Relaxed structures: InGa3TeS3

In InGa3TeS3, one Ga atom in 12 (site 1 of 3) was replaced by Zn or Pb. All runs used one cell of 32 atoms, in which the atoms and the lattice relaxed.

InGa3TeS3 (P3m1), relaxed in r2SCAN+D3(BJ):
{"group": "P3m1", "cell": {"a": 3.781, "c": 16.088}, "sites": [["Ga", "1a", 0, 0, 0.6803], ["Ga", "1a", 0, 0, 0.832], ["Ga", "1b", "1/3", "2/3", 0.3224], ["In", "1b", "1/3", "2/3", 0.1608], ["S", "1a", 0, 0, 0.0848], ["S", "1b", "1/3", "2/3", 0.6194], ["S", "1b", "1/3", "2/3", 0.8917], ["Te", "1a", 0, 0, 0.4086]]}

InGa3TeS3 (P3m1), relaxed in rVV10:
{"group": "P3m1", "cell": {"a": 3.862, "c": 16.058}, "sites": [["Ga", "1a", 0, 0, 0.1662], ["Ga", "1a", 0, 0, 0.3212], ["Ga", "1b", "1/3", "2/3", 0.6762], ["In", "1b", "1/3", "2/3", 0.8413], ["S", "1a", 0, 0, 0.9181], ["S", "1b", "1/3", "2/3", 0.1054], ["S", "1b", "1/3", "2/3", 0.3834], ["Te", "1a", 0, 0, 0.5881]]}

InGa3TeS3 (P3m1), relaxed in r2SCAN+rVV10:
{"group": "P3m1", "cell": {"a": 3.781, "c": 16.086}, "sites": [["Ga", "1a", 0, 0, 0.6802], ["Ga", "1a", 0, 0, 0.8321], ["Ga", "1c", "2/3", "1/3", 0.3224], ["In", "1c", "2/3", "1/3", 0.1608], ["S", "1a", 0, 0, 0.0845], ["S", "1c", "2/3", "1/3", 0.6191], ["S", "1c", "2/3", "1/3", 0.892], ["Te", "1a", 0, 0, 0.4088]]}

InGa3TeS3 (P3m1), relaxed in HSE06+D3(BJ):
{"group": "P3m1", "cell": {"a": 3.75, "c": 15.706}, "sites": [["Ga", "1b", "1/3", "2/3", 0.6777], ["Ga", "1b", "1/3", "2/3", 0.8331], ["Ga", "1c", "2/3", "1/3", 0.3246], ["In", "1c", "2/3", "1/3", 0.1598], ["S", "1b", "1/3", "2/3", 0.0822], ["S", "1c", "2/3", "1/3", 0.6151], ["S", "1c", "2/3", "1/3", 0.8944], ["Te", "1b", "1/3", "2/3", 0.4132]]}

Zn substituting for Ga (site 1 of 3) in InGa3TeS3 (P3m1), 1 in 12, spin-polarized, relaxed in r2SCAN+D3(BJ):
{"group": "P3m1", "cell": {"a": 7.562, "c": 15.862}, "sites": [["Ga", "1a", 0, 0, 0.8255], ["Ga", "1c", "2/3", "1/3", 0.3247], ["Ga", "3d", 0.0031, 0.5015, 0.8318], ["Ga", "3d", 0.0061, 0.5031, 0.6775], ["Ga", "3d", 0.1667, 0.3334, 0.325], ["In", "1c", "2/3", "1/3", 0.1606], ["In", "3d", 0.1667, 0.3334, 0.1609], ["S", "1a", 0, 0, 0.0846], ["S", "1c", "2/3", "1/3", 0.6199], ["S", "1c", "2/3", "1/3", 0.8906], ["S", "3d", 0.0002, 0.5001, 0.0843], ["S", "3d", 0.1668, 0.3336, 0.8924], ["S", "3d", 0.1692, 0.3384, 0.6172], ["Te", "1a", 0, 0, 0.4137], ["Te", "3d", 0.5001, 0.0002, 0.4137], ["Zn", "1a", 0, 0, 0.6717]]}

Zn substituting for Ga (site 1 of 3) in InGa3TeS3 (P3m1), 1 in 12, spin-polarized, relaxed in rVV10:
{"group": "P3m1", "cell": {"a": 7.717, "c": 15.905}, "sites": [["Ga", "1a", 0, 0, 0.8258], ["Ga", "1c", "2/3", "1/3", 0.3252], ["Ga", "3d", 0.0036, 0.5018, 0.8342], ["Ga", "3d", 0.0056, 0.5028, 0.6773], ["Ga", "3d", 0.1668, 0.3336, 0.3254], ["In", "1c", "2/3", "1/3", 0.1584], ["In", "3d", 0.1667, 0.3333, 0.1586], ["S", "1a", 0, 0, 0.0817], ["S", "1c", "2/3", "1/3", 0.6178], ["S", "1c", "2/3", "1/3", 0.8937], ["S", "3d", 0.0001, 0.5001, 0.0815], ["S", "3d", 0.1671, 0.3342, 0.8956], ["S", "3d", 0.1693, 0.3386, 0.6153], ["Te", "1a", 0, 0, 0.4158], ["Te", "3d", 0.5001, 0.0002, 0.4159], ["Zn", "1a", 0, 0, 0.6697]]}

Zn substituting for Ga (site 1 of 3) in InGa3TeS3 (P3m1), 1 in 12, spin-polarized, relaxed in r2SCAN+rVV10:
{"group": "P3m1", "cell": {"a": 7.562, "c": 15.877}, "sites": [["Ga", "1a", 0, 0, 0.8259], ["Ga", "1c", "2/3", "1/3", 0.3244], ["Ga", "3d", 0.003, 0.5015, 0.832], ["Ga", "3d", 0.0061, 0.5031, 0.6777], ["Ga", "3d", 0.1667, 0.3334, 0.3247], ["In", "1c", "2/3", "1/3", 0.1604], ["In", "3d", 0.1667, 0.3334, 0.1607], ["S", "1a", 0, 0, 0.0842], ["S", "1c", "2/3", "1/3", 0.6199], ["S", "1c", "2/3", "1/3", 0.891], ["S", "3d", 0.0002, 0.5001, 0.084], ["S", "3d", 0.1668, 0.3336, 0.8929], ["S", "3d", 0.1691, 0.3383, 0.6173], ["Te", "1a", 0, 0, 0.4136], ["Te", "3d", 0.5001, 0.0002, 0.4136], ["Zn", "1a", 0, 0, 0.672]]}

Pb substituting for Ga (site 1 of 3) in InGa3TeS3 (P3m1), 1 in 12, relaxed in r2SCAN+D3(BJ):
{"group": "P3m1", "cell": {"a": 7.663, "c": 15.98}, "sites": [["Ga", "1a", 0, 0, 0.9271], ["Ga", "1c", "2/3", "1/3", 0.32], ["Ga", "3d", 0.006, 0.503, 0.6726], ["Ga", "3d", 0.1666, 0.3332, 0.3215], ["Ga", "3d", 0.5018, 0.0036, 0.826], ["In", "1c", "2/3", "1/3", 0.1574], ["In", "3d", 0.1714, 0.3428, 0.1585], ["Pb", "1a", 0, 0, 0.7072], ["S", "1a", 0, 0, 0.0821], ["S", "1c", "2/3", "1/3", 0.6159], ["S", "1c", "2/3", "1/3", 0.8876], ["S", "3d", 0.1722, 0.3444, 0.8866], ["S", "3d", 0.1731, 0.3461, 0.613], ["S", "3d", 0.5006, 0.0012, 0.0812], ["Te", "1a", 0, 0, 0.4065], ["Te", "3d", 0.5007, 0.0014, 0.4059]]}

Pb substituting for Ga (site 1 of 3) in InGa3TeS3 (P3m1), 1 in 12, relaxed in rVV10:
{"group": "P3m1", "cell": {"a": 7.837, "c": 15.996}, "sites": [["Ga", "1a", 0, 0, 0.9269], ["Ga", "1c", "2/3", "1/3", 0.3216], ["Ga", "3d", 0.0052, 0.5026, 0.6699], ["Ga", "3d", 0.1669, 0.3338, 0.3242], ["Ga", "3d", 0.5028, 0.0057, 0.8262], ["In", "1c", "2/3", "1/3", 0.1558], ["In", "3d", 0.1724, 0.3449, 0.158], ["Pb", "1a", 0, 0, 0.7069], ["S", "1a", 0, 0, 0.0842], ["S", "1c", "2/3", "1/3", 0.612], ["S", "1c", "2/3", "1/3", 0.89], ["S", "3d", 0.1717, 0.3433, 0.8864], ["S", "3d", 0.1725, 0.3451, 0.6107], ["S", "3d", 0.5004, 0.0009, 0.0792], ["Te", "1a", 0, 0, 0.4101], ["Te", "3d", 0.501, 0.0021, 0.4098]]}

Pb substituting for Ga (site 1 of 3) in InGa3TeS3 (P3m1), 1 in 12, relaxed in r2SCAN+rVV10:
{"group": "P3m1", "cell": {"a": 7.66, "c": 15.975}, "sites": [["Ga", "1a", 0, 0, 0.9272], ["Ga", "1c", "2/3", "1/3", 0.3202], ["Ga", "3d", 0.0058, 0.5029, 0.6724], ["Ga", "3d", 0.1667, 0.3333, 0.3217], ["Ga", "3d", 0.502, 0.0039, 0.8259], ["In", "1c", "2/3", "1/3", 0.1574], ["In", "3d", 0.1715, 0.343, 0.1585], ["Pb", "1a", 0, 0, 0.708], ["S", "1a", 0, 0, 0.082], ["S", "1c", "2/3", "1/3", 0.6153], ["S", "1c", "2/3", "1/3", 0.888], ["S", "3d", 0.1722, 0.3444, 0.8866], ["S", "3d", 0.1726, 0.3453, 0.6129], ["S", "3d", 0.5006, 0.0012, 0.0809], ["Te", "1a", 0, 0, 0.4067], ["Te", "3d", 0.5007, 0.0014, 0.4063]]}
